Relaxed structures: TaWMo2P4

In TaWMo2P4, every Mo atom was replaced by V, Nb or Re. Each began in the structure of TaWMo2P4, and the atoms and the lattice relaxed within its symmetry.

TaWMo2P4 (Fmm2), relaxed in PBEsol (our DFT code):
{"group": "Fmm2", "cell": {"a": 6.423, "b": 6.447, "c": 11.191}, "sites": [["Mo", "8c", 0, 0.2484, 0.2512], ["P", "8b", 0.25, 0.25, 0.0851], ["P", "8d", 0.2469, 0, 0.8314], ["Ta", "4a", 0, 0, 0.4985], ["W", "4a", 0, 0, 0.9993]]}

TaWMo2P4 (Fmm2), relaxed in LDA (VASP):
{"group": "Fmm2", "cell": {"a": 6.4, "b": 6.426, "c": 11.152}, "sites": [["Mo", "8c", 0, 0.2485, 0.2512], ["P", "8b", 0.25, 0.25, 0.0852], ["P", "8d", 0.247, 0, 0.8314], ["Ta", "4a", 0, 0, 0.4985], ["W", "4a", 0, 0, 0.9993]]}

TaWMo2P4 (Fmm2), relaxed in MS0 (VASP):
{"group": "Fmm2", "cell": {"a": 6.43, "b": 6.477, "c": 11.246}, "sites": [["Mo", "8c", 0, 0.2486, 0.2514], ["P", "8b", 0.25, 0.25, 0.0847], ["P", "8d", 0.247, 0, 0.8318], ["Ta", "4a", 0, 0, 0.4985], ["W", "4a", 0, 0, 0.9991]]}

TaWMo2P4 (Fmm2), relaxed in r2SCAN+SOC (our DFT code):
{"group": "Fmm2", "cell": {"a": 6.429, "b": 6.5, "c": 11.296}, "sites": [["Mo", "8c", 0, 0.2487, 0.2514], ["P", "8b", 0.25, 0.25, 0.0849], ["P", "8d", 0.247, 0, 0.8316], ["Ta", "4a", 0, 0, 0.4985], ["W", "4a", 0, 0, 0.999]]}

TaWMo2P4 (Fmm2), relaxed in HSE06 (our DFT code):
{"group": "Fmm2", "cell": {"a": 6.423, "b": 6.445, "c": 11.205}, "sites": [["Mo", "8c", 0, 0.2487, 0.2515], ["P", "8b", 0.25, 0.25, 0.0855], ["P", "8d", 0.2466, 0, 0.8311], ["Ta", "4a", 0, 0, 0.4983], ["W", "4a", 0, 0, 0.9989]]}

TaWMo2P4 (Fmm2), relaxed in vdW-DF2 (SIESTA):
{"group": "Fmm2", "cell": {"a": 6.578, "b": 6.705, "c": 11.65}, "sites": [["Mo", "8c", 0, 0.249, 0.2516], ["P", "8b", 0.25, 0.25, 0.0842], ["P", "8d", 0.2477, 0, 0.8323], ["Ta", "4a", 0, 0, 0.4986], ["W", "4a", 0, 0, 0.9986]]}

TaWV2P4 (Fmm2), relaxed in PBEsol (our DFT code):
{"group": "Fmm2", "cell": {"a": 6.35, "b": 6.375, "c": 10.987}, "sites": [["P", "8b", 0.25, 0.25, 0.4099], ["P", "8c", 0, 0.2461, 0.173], ["Ta", "4a", 0, 0, 0.5017], ["V", "8d", 0.2496, 0, 0.2489], ["W", "4a", 0, 0, 0.0012]]}

TaWV2P4 (Fmm2), relaxed in r2SCAN+SOC (our DFT code):
{"group": "Fmm2", "cell": {"a": 6.374, "b": 6.419, "c": 11.105}, "sites": [["P", "8b", 0.25, 0.25, 0.0895], ["P", "8d", 0.2456, 0, 0.8275], ["Ta", "4a", 0, 0, 0.4983], ["V", "8c", 0, 0.2494, 0.7511], ["W", "4a", 0, 0, 0.9988]]}

TaWV2P4 (Fmm2), relaxed in HSE06 (our DFT code):
{"group": "Fmm2", "cell": {"a": 6.358, "b": 6.361, "c": 11.009}, "sites": [["P", "8b", 0.25, 0.25, 0.4095], ["P", "8c", 0, 0.2442, 0.1733], ["Ta", "4a", 0, 0, 0.502], ["V", "8d", 0.2498, 0, 0.749], ["W", "4a", 0, 0, 0.0008]]}

TaWNb2P4 (Fmm2), relaxed in PBEsol (our DFT code):
{"group": "Fmm2", "cell": {"a": 6.537, "b": 6.548, "c": 11.345}, "sites": [["Nb", "8d", 0.2499, 0, 0.2497], ["P", "8b", 0.25, 0.25, 0.4177], ["P", "8c", 0, 0.2472, 0.1654], ["Ta", "4a", 0, 0, 0.5004], ["W", "4a", 0, 0, 0.0008]]}

TaWNb2P4 (Fmm2), relaxed in LDA (VASP):
{"group": "Fmm2", "cell": {"a": 6.523, "b": 6.533, "c": 11.322}, "sites": [["Nb", "8d", 0.2499, 0, 0.2498], ["P", "8b", 0.25, 0.25, 0.418], ["P", "8c", 0, 0.2473, 0.165], ["Ta", "4a", 0, 0, 0.5003], ["W", "4a", 0, 0, 0.0007]]}

TaWNb2P4 (Fmm2), relaxed in MS0 (VASP):
{"group": "Fmm2", "cell": {"a": 6.543, "b": 6.582, "c": 11.423}, "sites": [["Nb", "8c", 0, 0.2497, 0.7503], ["P", "8b", 0.25, 0.25, 0.0818], ["P", "8d", 0.2472, 0, 0.8351], ["Ta", "4a", 0, 0, 0.4997], ["W", "4a", 0, 0, 0.9992]]}

TaWNb2P4 (Fmm2), relaxed in r2SCAN+SOC (our DFT code):
{"group": "Fmm2", "cell": {"a": 6.551, "b": 6.607, "c": 11.467}, "sites": [["Nb", "8c", 0, 0.2498, 0.7503], ["P", "8b", 0.25, 0.25, 0.0819], ["P", "8d", 0.2472, 0, 0.835], ["Ta", "4a", 0, 0, 0.4997], ["W", "4a", 0, 0, 0.9992]]}

TaWNb2P4 (Fmm2), relaxed in HSE06 (our DFT code):
{"group": "Fmm2", "cell": {"a": 6.533, "b": 6.566, "c": 11.392}, "sites": [["Nb", "8c", 0, 0.2498, 0.7503], ["P", "8b", 0.25, 0.25, 0.0823], ["P", "8d", 0.2468, 0, 0.8346], ["Ta", "4a", 0, 0, 0.4996], ["W", "4a", 0, 0, 0.9992]]}

TaWNb2P4 (Fmm2), relaxed in vdW-DF2 (SIESTA):
{"group": "Fmm2", "cell": {"a": 6.684, "b": 6.802, "c": 11.798}, "sites": [["Nb", "8c", 0, 0.249, 0.7504], ["P", "8b", 0.25, 0.25, 0.0819], ["P", "8d", 0.2481, 0, 0.835], ["Ta", "4a", 0, 0, 0.4999], ["W", "4a", 0, 0, 0.9989]]}

TaWRe2P4 (Fmm2), relaxed in PBEsol (our DFT code):
{"group": "Fmm2", "cell": {"a": 6.422, "b": 6.491, "c": 10.933}, "sites": [["P", "8b", 0.25, 0.25, 0.4142], ["P", "8c", 0, 0.2346, 0.1708], ["Re", "8d", 0.2269, 0, 0.749], ["Ta", "4a", 0, 0, 0.5016], ["W", "4a", 0, 0, 0.9971]]}

TaWRe2P4 (Fmm2), relaxed in r2SCAN+SOC (our DFT code):
{"group": "Fmm2", "cell": {"a": 6.349, "b": 6.496, "c": 11.246}, "sites": [["P", "8b", 0.25, 0.25, 0.0845], ["P", "8d", 0.2443, 0, 0.8322], ["Re", "8c", 0, 0.2427, 0.2497], ["Ta", "4a", 0, 0, 0.4998], ["W", "4a", 0, 0, 0.0007]]}

TaWRe2P4 (Fmm2), relaxed in HSE06 (our DFT code):
{"group": "Fmm2", "cell": {"a": 6.346, "b": 6.433, "c": 11.196}, "sites": [["P", "8b", 0.25, 0.25, 0.0846], ["P", "8d", 0.2465, 0, 0.8326], ["Re", "8c", 0, 0.245, 0.2498], ["Ta", "4a", 0, 0, 0.4999], ["W", "4a", 0, 0, 0.9994]]}

TaWNb2P4 (Fmm2), held on the lattice of TaWMo2P4, relaxed in r2SCAN (our DFT code):
{"group": "Fmm2", "cell": {"a": 6.431, "b": 6.501, "c": 11.294}, "sites": [["Nb", "8c", 0, 0.25, 0.7502], ["P", "8b", 0.25, 0.25, 0.0822], ["P", "8d", 0.2471, 0, 0.8348], ["Ta", "4a", 0, 0, 0.4996], ["W", "4a", 0, 0, 0.9993]]}

TaWNb2P4 (Fmm2), held on the lattice of TaWMo2P4, relaxed in PBEsol (our DFT code):
{"group": "Fmm2", "cell": {"a": 6.423, "b": 6.447, "c": 11.191}, "sites": [["Nb", "8c", 0, 0.2498, 0.2502], ["P", "8b", 0.25, 0.25, 0.0825], ["P", "8d", 0.2472, 0, 0.8344], ["Ta", "4a", 0, 0, 0.4996], ["W", "4a", 0, 0, 0.9994]]}

TaWNb2P4 (Fmm2), held on the lattice of TaWMo2P4, relaxed in r2SCAN+SOC (our DFT code):
{"group": "Fmm2", "cell": {"a": 6.429, "b": 6.5, "c": 11.297}, "sites": [["Nb", "8c", 0, 0.2499, 0.2502], ["P", "8b", 0.25, 0.25, 0.0822], ["P", "8d", 0.2472, 0, 0.8348], ["Ta", "4a", 0, 0, 0.4996], ["W", "4a", 0, 0, 0.9994]]}

TaWNb2P4 (Fmm2), held on the lattice of TaWMo2P4, relaxed in HSE06 (our DFT code):
{"group": "Fmm2", "cell": {"a": 6.422, "b": 6.445, "c": 11.205}, "sites": [["Nb", "8c", 0, 0.2499, 0.2502], ["P", "8b", 0.25, 0.25, 0.0826], ["P", "8d", 0.2468, 0, 0.8344], ["Ta", "4a", 0, 0, 0.4995], ["W", "4a", 0, 0, 0.9993]]}
